Relaxed structures: FePd

In FePd, the spins of the Fe atoms were started parallel, alternating in sign from one plane of Fe to the next, or absent. Indices refer to the conventional cell of the ordered crystal (P4/mmm). On the cubic axes of the simpler crystal in which Fe and Pd aren't told apart, (001) is of the type {100}, (100) is of the type {110} and (110) is of the type {100}. The atoms, the lattice and the sizes of the moments relaxed in each state.

FePd (P4/mmm), spins ferromagnetic, unstable to distortion according to a learned potential, relaxed in PBEsol (VASP):
{"group": "P4/mmm", "cell": {"a": 2.662, "c": 3.716}, "sites": [["Fe", "1a", 0, 0, 0], ["Pd", "1d", 0.5, 0.5, 0.5]]}

FePd (P4/mmm), spins ferromagnetic, unstable to distortion according to a learned potential, relaxed in LDA (our DFT code):
{"group": "P4/mmm", "cell": {"a": 2.631, "c": 3.68}, "sites": [["Fe", "1a", 0, 0, 0], ["Pd", "1d", 0.5, 0.5, 0.5]]}

FePd (started in P4/mmm), spins alternating (100) planes, relaxed in PBEsol (VASP):
{"group": "Pmmm", "cell": {"a": 2.687, "b": 2.697, "c": 3.631}, "sites": [["Fe", "1a", 0, 0, 0], ["Pd", "1h", 0.5, 0.5, 0.5]]}

FePd (P4/mmm), spins alternating (110) planes, relaxed in PBEsol (VASP):
{"group": "P4/mmm", "cell": {"a": 2.736, "c": 3.521}, "sites": [["Fe", "1a", 0, 0, 0], ["Pd", "1d", 0.5, 0.5, 0.5]]}

FePd (P4/mmm), no spin, relaxed in PBEsol (VASP):
{"group": "P4/mmm", "cell": {"a": 2.602, "c": 3.632}, "sites": [["Fe", "1a", 0, 0, 0], ["Pd", "1d", 0.5, 0.5, 0.5]]}

FePd (P4/mmm), no spin, relaxed in LDA (our DFT code):
{"group": "P4/mmm", "cell": {"a": 2.58, "c": 3.599}, "sites": [["Fe", "1a", 0, 0, 0], ["Pd", "1d", 0.5, 0.5, 0.5]]}
